Relaxed structures: Ge3Si3N8

Biaxial strain was applied to Ge3Si3N8 in the (0001) plane. Positive strain is tensile. Indices refer to the conventional cell of the ordered crystal (R3). On the cubic axes of the simpler crystal in which Si and Ge aren't told apart, (0001) is of the type {111}. The atoms and the rest of the lattice relaxed, so that the only stress is the imposed one.

Ge3Si3N8 (R3), -1.2% biaxial strain in the (0001) plane, relaxed in PBE (VASP):
{"group": "R3", "cell": {"a": 9.323, "c": 5.831}, "sites": [["Ge", "9b", 0.0471, 0.2126, 0.5828], ["N", "3a", 0, 0, 0.0573], ["N", "3a", 0, 0, 0.5572], ["N", "9b", 0.0165, 0.5432, 0.4922], ["N", "9b", 0.0222, 0.4845, 0.9692], ["Si", "9b", 0.0413, 0.8337, 0.0843]]}

Ge3Si3N8 (R3), -2.4% biaxial strain in the (0001) plane, relaxed in PBE (VASP):
{"group": "R3", "cell": {"a": 9.21, "c": 5.868}, "sites": [["Ge", "9b", 0.0495, 0.2141, 0.5826], ["N", "3a", 0, 0, 0.0546], ["N", "3a", 0, 0, 0.5533], ["N", "9b", 0.016, 0.5427, 0.4936], ["N", "9b", 0.0211, 0.4842, 0.9699], ["Si", "9b", 0.0427, 0.8343, 0.0847]]}

Ge3Si3N8 (R3), -3.6% biaxial strain in the (0001) plane, relaxed in PBE (VASP):
{"group": "R3", "cell": {"a": 9.097, "c": 5.907}, "sites": [["Ge", "9b", 0.0523, 0.2159, 0.5823], ["N", "3a", 0, 0, 0.0518], ["N", "3a", 0, 0, 0.5487], ["N", "9b", 0.0156, 0.5422, 0.4951], ["N", "9b", 0.0199, 0.4838, 0.9705], ["Si", "9b", 0.0443, 0.8349, 0.0852]]}

Ge3Si3N8 (R3), -3.6% biaxial strain in the (0001) plane, other dimensions held, relaxed in PBE (VASP):
{"group": "R3", "cell": {"a": 9.097, "c": 5.796}, "sites": [["Ge", "9b", 0.0504, 0.2146, 0.5828], ["N", "3a", 0, 0, 0.0494], ["N", "3a", 0, 0, 0.5463], ["N", "9b", 0.0143, 0.5393, 0.4955], ["N", "9b", 0.0188, 0.4855, 0.9716], ["Si", "9b", 0.0431, 0.8346, 0.0849]]}
